Crystal record: CdGeSn2O6 (P4/mmm)

This crystal was built from PbGeHf2O6 (P4/mmm; itself made from PbTiO3 by substitution) by replacing Hf by Ti, then replacing Ti by Sn, then replacing Pb by Cd.

We optimised the atoms and lattice with plane-wave PBEsol in VASP, keeping the symmetry. We then ran the hybrid HSE06@PBE (GPAW) and r2SCAN (VASP) on the result. For comparison we relaxed it with the machine-learned potential MACE-MPA-0.

Computing times, on virtual CPUs of a shared server
Method | k-points | One run
PBEsol (VASP) | 7×7×3 | not given
r2SCAN (VASP) | 7×7×3 | not given
HSE06@PBE (GPAW) | 4×4×2 | 2.7 min on 4 CPUs
MACE-MPA-0 | n/a | under 1 s on 1 CPU
One run is the wall time to compute the 10-atom cell from scratch, at fixed geometry with those k-points, plus any analysis of its bands, orbitals and charges, which differs between methods.

A machine-learned potential finds that this structure, once disturbed, distorts and gains at least 302 meV per atom.

The crystal is tetragonal (P4/mmm). Its primitive cell in fractional coordinates:
a, b, c = 4.01, 4.01, 8.017 Å; α, β, γ = 90°, 90°, 90°
O 0 0.5 0.2508
O 0.5 0 0.2508
O 0.5 0.5 0
O 0 0.5 0.7492
O 0.5 0 0.7492
O 0.5 0.5 0.5
Ge 0 0 0
Sn 0.5 0.5 0.2499
Sn 0.5 0.5 0.7501
Cd 0 0 0.5

Sn has 6 O at 2.00 to 2.01 Å.

Property | Method and value
Band gap (eV) | PBEsol gives 0.76, HSE06@PBE gives 2.23, r2SCAN gives 1.23
Formation energy (eV/atom) | PBEsol gives −1.128, MACE-MPA-0 gives −1.187
Volume per atom (Å³) | PBEsol gives 12.89, MACE-MPA-0 gives 13.16
Highest TO phonon at Γ (cm⁻¹) | PBEsol gives 792, MACE-MPA-0 gives 808

In PBEsol the gap is indirect; the valence edge is mainly O p; the conduction edge is mainly Cd s, Ge p and O p.

At 0 K, PBEsol finds it unstable, with imaginary vibration at the zone centre (down to 227i cm⁻¹).